Relaxed structures: BaZrP2O8

In BaZrP2O8, every Ba atom was replaced by Ca or Pb. Each began in the structure of BaZrP2O8, and the atoms and the lattice relaxed within its symmetry.

BaZrP2O8 (C2/m), relaxed in HSE06 (VASP):
{"group": "C2/m", "cell": {"a": 8.662, "b": 5.314, "c": 7.905, "beta": 92.7}, "sites": [["Ba", "2a", 0, 0, 0], ["O", "4i", 0.1882, 0.5, 0.0968], ["O", "4i", 0.2218, 0, 0.5931], ["O", "8j", 0.043, 0.2646, 0.3117], ["P", "4i", 0.1415, 0.5, 0.2776], ["Zr", "2c", 0, 0, 0.5]]}

BaZrP2O8 (C2/m), relaxed in PBEsol (VASP):
{"group": "C2/m", "cell": {"a": 8.583, "b": 5.327, "c": 7.834, "beta": 93.04}, "sites": [["Ba", "2a", 0, 0, 0], ["O", "4i", 0.1891, 0.5, 0.0934], ["O", "4i", 0.2263, 0, 0.587], ["O", "8j", 0.0368, 0.2632, 0.3078], ["P", "4i", 0.1381, 0.5, 0.2759], ["Zr", "2c", 0, 0, 0.5]]}

CaZrP2O8 (C2/m), relaxed in HSE06 (VASP):
{"group": "C2/m", "cell": {"a": 8.269, "b": 5.339, "c": 7.247, "beta": 90.25}, "sites": [["Ca", "2a", 0, 0, 0], ["O", "4i", 0.2272, 0.5, 0.9202], ["O", "4i", 0.236, 0, 0.4262], ["O", "8j", 0.0383, 0.2633, 0.7138], ["P", "4i", 0.1461, 0.5, 0.7361], ["Zr", "2c", 0, 0, 0.5]]}

CaZrP2O8 (C2/m), relaxed in PBEsol (VASP):
{"group": "C2/m", "cell": {"a": 8.233, "b": 5.35, "c": 7.173, "beta": 90.01}, "sites": [["Ca", "2a", 0, 0, 0], ["O", "4i", 0.2269, 0.5, 0.9255], ["O", "4i", 0.2384, 0, 0.4295], ["O", "8j", 0.0343, 0.2619, 0.7169], ["P", "4i", 0.1441, 0.5, 0.7385], ["Zr", "2c", 0, 0, 0.5]]}

PbZrP2O8 (C2/m), unstable to distortion according to a learned potential, relaxed in PBEsol (VASP):
{"group": "C2/m", "cell": {"a": 8.439, "b": 5.358, "c": 7.518, "beta": 91.22}, "sites": [["O", "4i", 0.2054, 0.5, 0.0812], ["O", "4i", 0.2297, 0, 0.5826], ["O", "8j", 0.0369, 0.2636, 0.2982], ["P", "4i", 0.1421, 0.5, 0.268], ["Pb", "2a", 0, 0, 0], ["Zr", "2c", 0, 0, 0.5]]}

PbZrP2O8 (C2/m), unstable to distortion according to a learned potential, relaxed in r2SCAN (VASP):
{"group": "C2/m", "cell": {"a": 8.404, "b": 5.356, "c": 7.567, "beta": 91.63}, "sites": [["O", "4i", 0.2027, 0.5, 0.086], ["O", "4i", 0.2321, 0, 0.5819], ["O", "8j", 0.0352, 0.2649, 0.299], ["P", "4i", 0.1397, 0.5, 0.27], ["Pb", "2a", 0, 0, 0], ["Zr", "2c", 0, 0, 0.5]]}

PbZrP2O8 (C2/m), held on the lattice of BaZrP2O8, relaxed in HSE06 (VASP):
{"group": "C2/m", "cell": {"a": 8.661, "b": 5.314, "c": 7.905, "beta": 92.69}, "sites": [["O", "4i", 0.1994, 0.5, 0.0973], ["O", "4i", 0.2223, 0, 0.5897], ["O", "8j", 0.0449, 0.2635, 0.3068], ["P", "4i", 0.1448, 0.5, 0.2755], ["Pb", "2a", 0, 0, 0], ["Zr", "2c", 0, 0, 0.5]]}

PbZrP2O8 (C2/m), held on the lattice of BaZrP2O8, relaxed in PBEsol (VASP):
{"group": "C2/m", "cell": {"a": 8.583, "b": 5.327, "c": 7.834, "beta": 93.04}, "sites": [["O", "4i", 0.1997, 0.5, 0.0923], ["O", "4i", 0.226, 0, 0.5856], ["O", "8j", 0.0396, 0.2617, 0.3025], ["P", "4i", 0.1418, 0.5, 0.2725], ["Pb", "2a", 0, 0, 0], ["Zr", "2c", 0, 0, 0.5]]}

PbZrP2O8 (C2/m), held on the lattice of BaZrP2O8, relaxed in r2SCAN (VASP):
{"group": "C2/m", "cell": {"a": 8.562, "b": 5.331, "c": 7.899, "beta": 93.38}, "sites": [["O", "4i", 0.1964, 0.5, 0.0969], ["O", "4i", 0.2278, 0, 0.5857], ["O", "8j", 0.0384, 0.2632, 0.3038], ["P", "4i", 0.1398, 0.5, 0.2745], ["Pb", "2a", 0, 0, 0], ["Zr", "2c", 0, 0, 0.5]]}
